Relaxed structures: MgSnF6

Hydrostatic pressure was applied to MgSnF6. The atoms and the lattice relaxed at each pressure.

MgSnF6 (Fm-3m), at 4 GPa, relaxed in r2SCAN:
{"group": "Fm-3m", "cell": {"a": 7.764}, "sites": [["F", "24e", 0, 0, 0.2491], ["Mg", "4a", 0, 0, 0], ["Sn", "4b", 0, 0, 0.5]]}

MgSnF6 (Fm-3m), at 4 GPa, relaxed in PBEsol:
{"group": "Fm-3m", "cell": {"a": 7.79}, "sites": [["F", "24e", 0, 0, 0.2492], ["Mg", "4a", 0, 0, 0], ["Sn", "4b", 0, 0, 0.5]]}

MgSnF6 (Fm-3m), at 8 GPa, relaxed in r2SCAN:
{"group": "Fm-3m", "cell": {"a": 7.671}, "sites": [["F", "24e", 0, 0, 0.2479], ["Mg", "4a", 0, 0, 0], ["Sn", "4b", 0, 0, 0.5]]}

MgSnF6 (Fm-3m), at 8 GPa, relaxed in PBEsol:
{"group": "Fm-3m", "cell": {"a": 7.691}, "sites": [["F", "24e", 0, 0, 0.2479], ["Mg", "4a", 0, 0, 0], ["Sn", "4b", 0, 0, 0.5]]}

MgSnF6 (Fm-3m), at 16 GPa, relaxed in r2SCAN:
{"group": "Fm-3m", "cell": {"a": 7.524}, "sites": [["F", "24e", 0, 0, 0.2462], ["Mg", "4a", 0, 0, 0], ["Sn", "4b", 0, 0, 0.5]]}

MgSnF6 (Fm-3m), at 16 GPa, relaxed in PBEsol:
{"group": "Fm-3m", "cell": {"a": 7.537}, "sites": [["F", "24e", 0, 0, 0.2461], ["Mg", "4a", 0, 0, 0], ["Sn", "4b", 0, 0, 0.5]]}
